Relaxed structures: Ba4Ga2O

In Ba4Ga2O, one Ga atom in 8 (7-fold site) was replaced by Al or Si. All runs used one cell of 28 atoms, in which the atoms and the lattice relaxed.

Ba4Ga2O (P21/m), relaxed in r2SCAN:
{"group": "P2_1/m", "cell": {"a": 8.106, "b": 7.44, "c": 8.857, "beta": 103.99}, "sites": [["Ba", "2e", 0.0726, 0.75, 0.3824], ["Ba", "2e", 0.4068, 0.25, 0.5523], ["Ba", "4f", 0.2756, 0.0039, 0.0715], ["Ga", "2e", 0.0287, 0.75, 0.7655], ["Ga", "2e", 0.3402, 0.75, 0.7466], ["O", "2e", 0.3181, 0.75, 0.2611]]}

Ba4Ga2O (P21/m), relaxed in PBEsol:
{"group": "P2_1/m", "cell": {"a": 7.974, "b": 7.328, "c": 8.636, "beta": 104.32}, "sites": [["Ba", "2e", 0.0697, 0.75, 0.3781], ["Ba", "2e", 0.4046, 0.25, 0.5502], ["Ba", "4f", 0.2764, 0.0062, 0.0673], ["Ga", "2e", 0.0254, 0.75, 0.766], ["Ga", "2e", 0.3426, 0.75, 0.7431], ["O", "2e", 0.3178, 0.75, 0.2583]]}

Al substituting for Ga (7-fold site) in Ba4Ga2O (P21/m), 1 in 8, relaxed in r2SCAN:
28
Lattice="5.9362 0 8.6478 -8.1254 7.4372 -0.0307 -8.1254 -7.4372 -0.0307" pbc="T T T"
Ba -6.042 -3.753 0.576
Ba -14.178 0.028 0.603
Ba -6.042 0.034 0.576
Ba -6.052 3.69 0.634
Ga -8.877 1.864 1.995
Ga -0.752 1.854 2.026
Ga -11.437 1.877 2.145
O -6.116 -1.859 2.199
Ga -3.311 1.842 2.176
O -6.128 5.578 2.258
Ba -8.386 -1.859 3.204
Ba -0.251 -1.859 3.329
Ba -4.268 -1.859 3.784
Ba -4.298 5.578 3.872
Ba -6.015 -5.546 4.75
Ba -6.015 1.828 4.75
Ba -10.06 1.819 5.292
Ba -1.934 1.899 5.323
O -4.187 -5.59 6.358
Al -7.027 -1.859 6.383
O -4.187 1.871 6.358
Ga 1.124 -1.859 6.459
Ga -9.612 -1.859 6.56
Ga -1.439 -1.859 6.608
Ba -4.242 -3.699 7.991
Ba -4.242 -0.02 7.991
Ba 3.846 -0.033 8.021
Ba -4.279 3.752 7.99

Al substituting for Ga (7-fold site) in Ba4Ga2O (P21/m), 1 in 8, relaxed in PBEsol:
28
Lattice="5.824 0 8.4096 -7.992 7.3217 -0.0161 -7.992 -7.3217 -0.0161" pbc="T T T"
Ba -5.93 -3.711 0.535
Ba -5.93 0.05 0.535
Ba -13.928 0.046 0.574
Ba -5.936 3.615 0.59
Ga -8.706 1.835 1.955
Ga -0.714 1.826 1.971
O -6.017 -1.83 2.13
Ga -11.28 1.848 2.139
Ga -3.288 1.813 2.155
O -6.023 5.491 2.183
Ba -8.268 -1.83 3.097
Ba -0.264 -1.83 3.201
Ba -4.189 -1.83 3.709
Ba -4.219 5.491 3.794
Ba -5.94 -5.46 4.617
Ba -5.94 1.799 4.617
Ba -9.891 1.797 5.206
Ba -1.899 1.864 5.222
O -4.135 -5.501 6.222
Al -6.894 -1.83 6.195
O -4.135 1.841 6.222
Ga 1.121 -1.83 6.254
Ga -9.484 -1.83 6.414
Ga -1.457 -1.83 6.435
Ba -4.205 -3.625 7.824
Ba -4.205 -0.036 7.824
Ba 3.754 -0.048 7.84
Ba -4.238 3.709 7.824

Si substituting for Ga (7-fold site) in Ba4Ga2O (P21/m), 1 in 8, relaxed in r2SCAN:
28
Lattice="5.9284 0 8.5926 -8.0621 7.4294 -0.0674 -8.0621 -7.4294 -0.0674" pbc="T T T"
Ba -14.035 0.026 0.396
Ba -5.973 3.689 0.463
Ba -5.972 -3.737 0.61
Ba -5.972 0.023 0.61
Ga -8.783 1.853 1.918
Ga -0.721 1.862 1.985
Ga -3.293 1.841 2.139
Ga -11.355 1.874 2.072
O -6.024 5.572 2.108
O -6.054 -1.857 2.238
Ba -0.225 -1.857 3.193
Ba -8.319 -1.857 3.271
Ba -4.24 5.572 3.761
Ba -4.292 -1.857 3.911
Ba -5.985 -5.538 4.687
Ba -5.985 1.823 4.687
Ba -9.965 1.895 5.191
Ba -1.903 1.82 5.258
O -4.153 -5.536 6.285
Si -6.874 -1.857 6.31
O -4.153 1.822 6.285
Ga 1.161 -1.857 6.357
Ga -9.481 -1.857 6.462
Ga -1.381 -1.857 6.523
Ba -4.235 -3.676 7.923
Ba -4.235 -0.039 7.923
Ba -4.18 3.745 7.886
Ba 3.882 -0.03 7.954

Si substituting for Ga (7-fold site) in Ba4Ga2O (P21/m), 1 in 8, relaxed in PBEsol:
28
Lattice="5.8154 0 8.3651 -7.9316 7.3136 -0.0497 -7.9316 -7.3136 -0.0497" pbc="T T T"
Ba -13.785 0.042 0.396
Ba -5.853 3.615 0.446
Ba -5.868 -3.696 0.557
Ba -5.868 0.039 0.557
Ga -8.618 1.838 1.884
Ga -0.686 1.819 1.934
Ga -11.199 1.833 2.076
Ga -3.268 1.824 2.125
O -5.933 5.485 2.058
O -5.963 -1.828 2.157
Ba -0.241 -1.828 3.098
Ba -8.206 -1.828 3.151
Ba -4.166 5.485 3.697
Ba -4.209 -1.828 3.813
Ba -5.91 -5.453 4.564
Ba -5.91 1.796 4.564
Ba -9.799 1.864 5.117
Ba -1.868 1.793 5.167
Si -6.77 -1.828 6.14
O -4.1 -5.459 6.158
Ga 1.155 -1.828 6.176
O -4.1 1.802 6.158
Ga -9.341 -1.828 6.314
Ga -1.414 -1.828 6.375
Ba -4.144 3.703 7.735
Ba -4.197 -3.6 7.76
Ba -4.197 -0.057 7.76
Ba 3.788 -0.047 7.784
